Relaxed structures: NbW

In NbW, every W atom was replaced by V or Ta. Each began in the structure of NbW, and the atoms and the lattice relaxed within its symmetry.

NbV (Pm-3m), unstable to distortion according to a learned potential, relaxed in revPBE (SIESTA):
{"group": "Pm-3m", "cell": {"a": 3.188}, "sites": [["Nb", "1b", 0.5, 0.5, 0.5], ["V", "1a", 0, 0, 0]]}

NbTa (Pm-3m), relaxed in LDA (VASP):
{"group": "Pm-3m", "cell": {"a": 3.256}, "sites": [["Nb", "1b", 0.5, 0.5, 0.5], ["Ta", "1a", 0, 0, 0]]}

NbTa (Pm-3m), relaxed in revPBE (SIESTA):
{"group": "Pm-3m", "cell": {"a": 3.33}, "sites": [["Nb", "1b", 0.5, 0.5, 0.5], ["Ta", "1a", 0, 0, 0]]}

NbTa (Pm-3m), held on the lattice of NbW, relaxed in PBEsol (our DFT code):
{"group": "Pm-3m", "cell": {"a": 3.207}, "sites": [["Nb", "1b", 0.5, 0.5, 0.5], ["Ta", "1a", 0, 0, 0]]}

NbTa (Pm-3m), held on the lattice of NbW, relaxed in LDA (VASP):
{"group": "Pm-3m", "cell": {"a": 3.189}, "sites": [["Nb", "1b", 0.5, 0.5, 0.5], ["Ta", "1a", 0, 0, 0]]}

NbTa (Pm-3m), held on the lattice of NbW, relaxed in r2SCAN (our DFT code):
{"group": "Pm-3m", "cell": {"a": 3.229}, "sites": [["Nb", "1b", 0.5, 0.5, 0.5], ["Ta", "1a", 0, 0, 0]]}

NbTa (Pm-3m), held on the lattice of NbW, relaxed in revPBE (SIESTA):
{"group": "Pm-3m", "cell": {"a": 3.255}, "sites": [["Nb", "1b", 0.5, 0.5, 0.5], ["Ta", "1a", 0, 0, 0]]}
